Relaxed structures: IrPdCuGa

One point defect at a time was put into IrPdCuGa: Ga vacancy; Cu-on-Ga antisite; Pd vacancy. The perfect cell has 32 atoms. Its lattice was held, and the atoms relaxed.

IrPdCuGa (F-43m), relaxed in GAM (VASP):
{"group": "F-43m", "cell": {"a": 6.075}, "sites": [["Cu", "4d", 0.25, 0.25, 0.75], ["Ga", "4c", 0.25, 0.25, 0.25], ["Ir", "4a", 0, 0, 0], ["Pd", "4b", 0, 0, 0.5]]}

IrPdCuGa (F-43m), relaxed in r2SCAN+D3(BJ) (our DFT code):
{"group": "F-43m", "cell": {"a": 5.963}, "sites": [["Cu", "4d", 0.25, 0.25, 0.75], ["Ga", "4c", 0.25, 0.25, 0.25], ["Ir", "4a", 0, 0, 0], ["Pd", "4b", 0, 0, 0.5]]}

A neutral Ga vacancy in IrPdCuGa (F-43m), 32-atom cell, relaxed in r2SCAN (our DFT code):
{"group": "F-43m", "cell": {"a": 11.988}, "sites": [["Cu", "4c", 0.25, 0.25, 0.25], ["Cu", "4d", 0.25, 0.25, 0.75], ["Cu", "24f", 0, 0, 0.2475], ["Ga", "4b", 0, 0, 0.5], ["Ga", "24g", 0.0014, 0.25, 0.75], ["Ir", "16e", 0.1249, 0.1249, 0.6249], ["Ir", "16e", 0.1257, 0.1257, 0.1257], ["Pd", "16e", 0.1207, 0.1207, 0.8793], ["Pd", "16e", 0.1247, 0.1247, 0.3753]]}

A neutral Ga vacancy in IrPdCuGa (F-43m), 32-atom cell, relaxed in PBEsol (our DFT code):
{"group": "F-43m", "cell": {"a": 11.941}, "sites": [["Cu", "4c", 0.25, 0.25, 0.25], ["Cu", "4d", 0.25, 0.25, 0.75], ["Cu", "24f", 0, 0, 0.2478], ["Ga", "4b", 0, 0, 0.5], ["Ga", "24g", 0.0014, 0.25, 0.75], ["Ir", "16e", 0.1248, 0.1248, 0.6248], ["Ir", "16e", 0.1252, 0.1252, 0.1252], ["Pd", "16e", 0.1205, 0.1205, 0.8795], ["Pd", "16e", 0.1249, 0.1249, 0.3751]]}

A neutral Ga vacancy in IrPdCuGa (F-43m), 32-atom cell, relaxed in GAM (VASP):
{"group": "F-43m", "cell": {"a": 12.151}, "sites": [["Cu", "4c", 0.25, 0.25, 0.25], ["Cu", "4d", 0.25, 0.25, 0.75], ["Cu", "24f", 0, 0, 0.2501], ["Ga", "4b", 0, 0, 0.5], ["Ga", "24g", 0.0003, 0.25, 0.75], ["Ir", "16e", 0.1247, 0.1247, 0.1247], ["Ir", "16e", 0.1251, 0.1251, 0.6251], ["Pd", "16e", 0.1222, 0.1222, 0.8778], ["Pd", "16e", 0.125, 0.125, 0.375]]}

A neutral Ga vacancy in IrPdCuGa (F-43m), 32-atom cell, relaxed in r2SCAN+D3(BJ) (our DFT code):
{"group": "F-43m", "cell": {"a": 11.925}, "sites": [["Cu", "4c", 0.25, 0.25, 0.25], ["Cu", "4d", 0.25, 0.25, 0.75], ["Cu", "24f", 0, 0, 0.2478], ["Ga", "4b", 0, 0, 0.5], ["Ga", "24g", 0.0013, 0.25, 0.75], ["Ir", "16e", 0.1249, 0.1249, 0.6249], ["Ir", "16e", 0.1253, 0.1253, 0.1253], ["Pd", "16e", 0.1204, 0.1204, 0.8796], ["Pd", "16e", 0.1248, 0.1248, 0.3752]]}

A neutral Cu-on-Ga antisite in IrPdCuGa (F-43m), 32-atom cell, relaxed in r2SCAN (our DFT code):
{"group": "F-43m", "cell": {"a": 11.988}, "sites": [["Cu", "4a", 0, 0, 0], ["Cu", "4c", 0.25, 0.25, 0.25], ["Cu", "4d", 0.25, 0.25, 0.75], ["Cu", "24f", 0, 0, 0.2469], ["Ga", "4b", 0, 0, 0.5], ["Ga", "24g", 0.0005, 0.25, 0.75], ["Ir", "16e", 0.1245, 0.1245, 0.6245], ["Ir", "16e", 0.1263, 0.1263, 0.1263], ["Pd", "16e", 0.1246, 0.1246, 0.3754], ["Pd", "16e", 0.1251, 0.1251, 0.8749]]}

A neutral Cu-on-Ga antisite in IrPdCuGa (F-43m), 32-atom cell, relaxed in PBEsol (our DFT code):
{"group": "F-43m", "cell": {"a": 11.941}, "sites": [["Cu", "4a", 0, 0, 0], ["Cu", "4c", 0.25, 0.25, 0.25], ["Cu", "4d", 0.25, 0.25, 0.75], ["Cu", "24f", 0, 0, 0.2471], ["Ga", "4b", 0, 0, 0.5], ["Ga", "24g", 0.0005, 0.25, 0.75], ["Ir", "16e", 0.1245, 0.1245, 0.6245], ["Ir", "16e", 0.126, 0.126, 0.126], ["Pd", "16e", 0.1247, 0.1247, 0.3753], ["Pd", "16e", 0.1251, 0.1251, 0.8749]]}

A neutral Cu-on-Ga antisite in IrPdCuGa (F-43m), 32-atom cell, relaxed in GAM (VASP):
{"group": "F-43m", "cell": {"a": 12.151}, "sites": [["Cu", "4a", 0, 0, 0], ["Cu", "4c", 0.25, 0.25, 0.25], ["Cu", "4d", 0.25, 0.25, 0.75], ["Cu", "24f", 0, 0, 0.2481], ["Ga", "4b", 0, 0, 0.5], ["Ga", "24g", 0.0002, 0.25, 0.75], ["Ir", "16e", 0.1247, 0.1247, 0.6247], ["Ir", "16e", 0.1261, 0.1261, 0.1261], ["Pd", "16e", 0.1248, 0.1248, 0.3752], ["Pd", "16e", 0.1253, 0.1253, 0.8747]]}

A neutral Cu-on-Ga antisite in IrPdCuGa (F-43m), 32-atom cell, relaxed in r2SCAN+D3(BJ) (our DFT code):
{"group": "F-43m", "cell": {"a": 11.925}, "sites": [["Cu", "4a", 0, 0, 0], ["Cu", "4c", 0.25, 0.25, 0.25], ["Cu", "4d", 0.25, 0.25, 0.75], ["Cu", "24f", 0, 0, 0.2471], ["Ga", "4b", 0, 0, 0.5], ["Ga", "24g", 0.0005, 0.25, 0.75], ["Ir", "16e", 0.1245, 0.1245, 0.6245], ["Ir", "16e", 0.1262, 0.1262, 0.1262], ["Pd", "16e", 0.1247, 0.1247, 0.3753], ["Pd", "16e", 0.1251, 0.1251, 0.8749]]}

A neutral Pd vacancy in IrPdCuGa (F-43m), 32-atom cell, relaxed in r2SCAN (our DFT code):
{"group": "F-43m", "cell": {"a": 11.988}, "sites": [["Cu", "16e", 0.1242, 0.1242, 0.1242], ["Cu", "16e", 0.1314, 0.1314, 0.6314], ["Ga", "16e", 0.1239, 0.1239, 0.3761], ["Ga", "16e", 0.1309, 0.1309, 0.8691], ["Ir", "4a", 0, 0, 0], ["Ir", "4b", 0, 0, 0.5], ["Ir", "24g", 0.002, 0.25, 0.25], ["Pd", "4c", 0.25, 0.25, 0.25], ["Pd", "24f", 0, 0, 0.2502]]}

A neutral Pd vacancy in IrPdCuGa (F-43m), 32-atom cell, relaxed in PBEsol (our DFT code):
{"group": "F-43m", "cell": {"a": 11.941}, "sites": [["Cu", "16e", 0.1241, 0.1241, 0.1241], ["Cu", "16e", 0.1314, 0.1314, 0.6314], ["Ga", "16e", 0.1238, 0.1238, 0.3762], ["Ga", "16e", 0.1315, 0.1315, 0.8685], ["Ir", "4a", 0, 0, 0], ["Ir", "4b", 0, 0, 0.5], ["Ir", "24g", 0.0027, 0.25, 0.25], ["Pd", "4c", 0.25, 0.25, 0.25], ["Pd", "24f", 0, 0, 0.25]]}

A neutral Pd vacancy in IrPdCuGa (F-43m), 32-atom cell, relaxed in GAM (VASP):
{"group": "F-43m", "cell": {"a": 12.151}, "sites": [["Cu", "16e", 0.1246, 0.1246, 0.1246], ["Cu", "16e", 0.1297, 0.1297, 0.6297], ["Ga", "16e", 0.1245, 0.1245, 0.3755], ["Ga", "16e", 0.1286, 0.1286, 0.8714], ["Ir", "4a", 0, 0, 0], ["Ir", "4b", 0, 0, 0.5], ["Ir", "24g", 0.0019, 0.25, 0.25], ["Pd", "4c", 0.25, 0.25, 0.25], ["Pd", "24f", 0, 0, 0.2503]]}

A neutral Pd vacancy in IrPdCuGa (F-43m), 32-atom cell, relaxed in r2SCAN+D3(BJ) (our DFT code):
{"group": "F-43m", "cell": {"a": 11.925}, "sites": [["Cu", "16e", 0.1242, 0.1242, 0.1242], ["Cu", "16e", 0.1316, 0.1316, 0.6316], ["Ga", "16e", 0.1239, 0.1239, 0.3761], ["Ga", "16e", 0.1312, 0.1312, 0.8688], ["Ir", "4a", 0, 0, 0], ["Ir", "4b", 0, 0, 0.5], ["Ir", "24g", 0.0021, 0.25, 0.25], ["Pd", "4c", 0.25, 0.25, 0.25], ["Pd", "24f", 0, 0, 0.2502]]}
